Relaxed structures: SrAs3

In SrAs3, one As atom in 48 (3-fold site) was replaced by Si or P. All runs used one cell of 64 atoms, in which the atoms and the lattice relaxed.

Si substituting for As (3-fold site) in SrAs3 (C2/m), 1 in 48, relaxed in r2SCAN:
64
Lattice="5.0734 0 10.9502 9.6673 7.6883 -0.0001 -9.6673 7.6883 0.0001" pbc="T T T"
As 3.03 2.054 1.03
As 3.03 13.323 1.03
As 3.045 5.642 1.062
As -1.79 5.893 1.053
As 7.865 5.886 1.071
As -1.79 9.484 1.053
As 7.865 9.491 1.071
As 3.045 9.735 1.062
As -0.455 3.841 1.155
As -5.308 7.688 1.163
As 4.387 7.688 1.15
As -0.455 11.535 1.155
Sr 5.629 3.821 1.875
Sr 0.808 7.688 1.853
Sr 10.486 7.688 1.85
Sr 5.629 11.555 1.875
Sr 1.743 3.798 3.637
Sr -3.109 7.688 3.646
Sr 1.743 11.579 3.637
Sr 6.559 7.688 3.651
As -1.838 3.835 4.337
Si -6.698 7.688 4.302
As 2.992 7.688 4.335
As -1.838 11.542 4.337
As 4.307 1.993 4.393
As 4.312 5.634 4.432
As -0.49 5.878 4.424
As 9.166 5.9 4.433
As -0.49 9.498 4.424
As 9.166 9.477 4.433
As 4.312 9.743 4.432
As 4.307 13.383 4.393
As 0.743 2.03 6.548
As 0.753 5.635 6.535
As -4.084 5.893 6.495
As 5.581 5.887 6.53
As -4.084 9.484 6.495
As 5.581 9.49 6.53
As 0.753 9.741 6.535
As 0.743 13.347 6.548
As 6.928 3.838 6.635
As 2.083 7.688 6.635
As 11.789 7.688 6.558
As 6.928 11.538 6.635
Sr 3.346 3.822 7.296
Sr -1.492 7.688 7.302
Sr 8.181 7.688 7.315
Sr 3.346 11.554 7.296
Sr -0.561 3.838 9.112
Sr -5.41 7.688 9.078
Sr 4.269 7.688 9.111
Sr -0.561 11.539 9.112
As 5.521 3.843 9.796
As 0.685 7.688 9.807
As 10.369 7.688 9.798
As 5.521 11.533 9.796
As 2.036 2.051 9.906
As 2.032 5.644 9.895
As -2.806 5.891 9.872
As 6.863 5.89 9.904
As -2.806 9.486 9.872
As 6.863 9.487 9.904
As 2.032 9.732 9.895
As 2.036 13.326 9.906

Si substituting for As (3-fold site) in SrAs3 (C2/m), 1 in 48, relaxed in PBEsol:
64
Lattice="5.0533 0 10.7136 9.5795 7.5535 0.0228 -9.5795 7.5535 -0.0228" pbc="T T T"
As 3.005 2.061 1.039
As -1.768 5.832 1.044
As -1.768 9.275 1.044
As 3.005 13.046 1.039
As 3.023 5.5 1.066
As 7.8 5.827 1.085
As 7.8 9.28 1.085
As 3.023 9.607 1.066
As -0.424 3.774 1.174
As -5.24 7.553 1.183
As 4.374 7.553 1.177
As -0.424 11.333 1.174
Sr 5.603 3.758 1.815
Sr 0.826 7.553 1.787
Sr 10.408 7.553 1.793
Sr 5.603 11.349 1.815
Sr 1.715 3.736 3.583
Sr -3.079 7.553 3.572
Sr 6.484 7.553 3.607
Sr 1.715 11.371 3.583
Si -6.652 7.553 4.143
As -1.833 3.765 4.188
As 2.951 7.553 4.198
As -1.833 11.342 4.188
As 4.279 1.992 4.285
As 4.277 5.492 4.319
As -0.478 5.816 4.303
As 9.094 5.844 4.33
As -0.478 9.291 4.303
As 9.094 9.263 4.33
As 4.277 9.615 4.319
As 4.279 13.115 4.285
As 0.757 2.032 6.418
As 0.767 5.492 6.408
As -4.027 5.834 6.361
As 5.547 5.825 6.413
As -4.027 9.273 6.361
As 5.547 9.282 6.413
As 0.767 9.615 6.408
As 0.757 13.075 6.418
As 6.903 3.771 6.546
As 2.103 7.553 6.535
As 11.727 7.553 6.474
As 6.903 11.336 6.546
Sr 3.353 3.755 7.118
Sr -1.436 7.553 7.111
Sr 8.137 7.553 7.146
Sr 3.353 11.352 7.118
Sr -0.554 3.77 8.927
Sr -5.361 7.553 8.893
Sr 4.231 7.553 8.938
Sr -0.554 11.337 8.927
As 5.471 3.776 9.542
As 5.471 11.331 9.542
As -2.759 5.83 9.624
As 0.675 7.553 9.55
As 10.275 7.553 9.552
As -2.759 9.277 9.624
As 2.036 2.059 9.668
As 2.032 5.504 9.655
As 6.821 5.83 9.676
As 6.821 9.277 9.676
As 2.032 9.603 9.655
As 2.036 13.048 9.668

P substituting for As (3-fold site) in SrAs3 (C2/m), 1 in 48, relaxed in r2SCAN:
64
Lattice="5.0575 0 10.9329 9.6471 7.7135 -0.0049 -9.6471 7.7135 0.0049" pbc="T T T"
As 3.045 2.054 1.059
As 3.039 5.662 1.05
As -1.786 5.907 1.057
As 7.873 5.914 1.054
As 4.368 7.714 1.144
As -1.786 9.52 1.057
As 7.873 9.513 1.054
As 3.039 9.765 1.05
As 3.045 13.373 1.059
As -0.454 3.856 1.152
As -5.276 7.714 1.162
As -0.454 11.571 1.152
Sr 5.631 3.861 1.827
Sr 0.807 7.714 1.83
Sr 5.631 11.566 1.827
Sr 10.49 7.714 1.892
Sr 1.718 3.853 3.632
Sr -3.099 7.714 3.632
Sr 6.543 7.714 3.624
Sr 1.718 11.574 3.632
As -1.842 3.862 4.314
As 2.981 7.714 4.311
As -1.842 11.565 4.314
As 4.257 1.976 4.415
As 4.313 5.661 4.407
As -0.51 5.91 4.411
As 9.128 5.907 4.406
P -6.624 7.714 4.384
As -0.51 9.517 4.411
As 9.128 9.52 4.406
As 4.313 9.766 4.407
As 4.257 13.451 4.415
As 0.757 2.047 6.509
As 0.744 5.661 6.524
As -4.09 5.925 6.526
As 5.565 5.909 6.52
As -4.09 9.502 6.526
As 5.565 9.518 6.52
As 0.744 9.766 6.524
As 0.757 13.38 6.509
As 6.879 3.846 6.612
As 2.07 7.714 6.62
As 11.747 7.714 6.565
As 6.879 11.581 6.612
Sr 3.335 3.854 7.304
Sr -1.489 7.714 7.306
Sr 8.163 7.714 7.291
Sr 3.335 11.573 7.304
Sr -0.572 3.855 9.095
Sr -5.387 7.714 9.114
Sr 4.248 7.714 9.097
Sr -0.572 11.572 9.095
As 5.519 3.853 9.778
As 0.688 7.714 9.785
As 10.343 7.714 9.772
As 5.519 11.574 9.778
As 2.023 2.052 9.879
As 2.017 5.661 9.877
As -2.797 5.91 9.884
As 6.842 5.91 9.871
As -2.797 9.517 9.884
As 6.842 9.517 9.871
As 2.017 9.766 9.877
As 2.023 13.375 9.879

P substituting for As (3-fold site) in SrAs3 (C2/m), 1 in 48, relaxed in PBEsol:
64
Lattice="5.0512 0 10.6811 9.5748 7.5653 0.0231 -9.5748 7.5653 -0.0231" pbc="T T T"
As -1.768 5.844 1.045
As -1.768 9.287 1.045
As 3.03 2.067 1.059
As 3.022 5.503 1.053
As 7.819 5.851 1.072
As 7.819 9.279 1.072
As 3.022 9.627 1.053
As 3.03 13.064 1.059
As -0.426 3.782 1.168
As -5.21 7.565 1.165
As 4.362 7.565 1.174
As -0.426 11.348 1.168
Sr 5.615 3.786 1.777
Sr -8.707 7.565 1.801
Sr 0.826 7.565 1.761
Sr 5.615 11.344 1.777
Sr 1.694 3.783 3.574
Sr -3.085 7.565 3.559
Sr 6.484 7.565 3.583
Sr 1.694 11.348 3.574
As -1.836 3.788 4.16
P -6.59 7.565 4.209
As 2.945 7.565 4.171
As -1.836 11.343 4.16
As 4.232 1.982 4.294
As 4.291 5.507 4.294
As -0.495 5.848 4.284
As 9.072 5.843 4.307
As -0.495 9.282 4.284
As 9.072 9.287 4.307
As 4.291 9.624 4.294
As 4.232 13.149 4.294
As 0.774 2.056 6.374
As 0.76 5.502 6.387
As 5.546 5.848 6.398
As -4.039 5.863 6.37
As -4.039 9.267 6.37
As 5.546 9.283 6.398
As 0.76 9.629 6.387
As 0.774 13.075 6.374
As 6.868 3.772 6.517
As 2.097 7.565 6.513
As 11.705 7.565 6.479
As 6.868 11.358 6.517
Sr 3.354 3.781 7.106
Sr -1.436 7.565 7.096
Sr 8.144 7.565 7.113
Sr 3.354 11.349 7.106
Sr -0.563 3.782 8.898
Sr -5.344 7.565 8.899
Sr 4.221 7.565 8.916
Sr -0.563 11.349 8.898
As 5.481 3.779 9.511
As 0.687 7.565 9.504
As 10.27 7.565 9.519
As 5.481 11.351 9.511
As 2.035 2.062 9.626
As 2.028 5.502 9.622
As -2.752 5.847 9.617
As 6.817 5.846 9.631
As -2.752 9.283 9.617
As 6.817 9.285 9.631
As 2.028 9.629 9.622
As 2.035 13.069 9.626
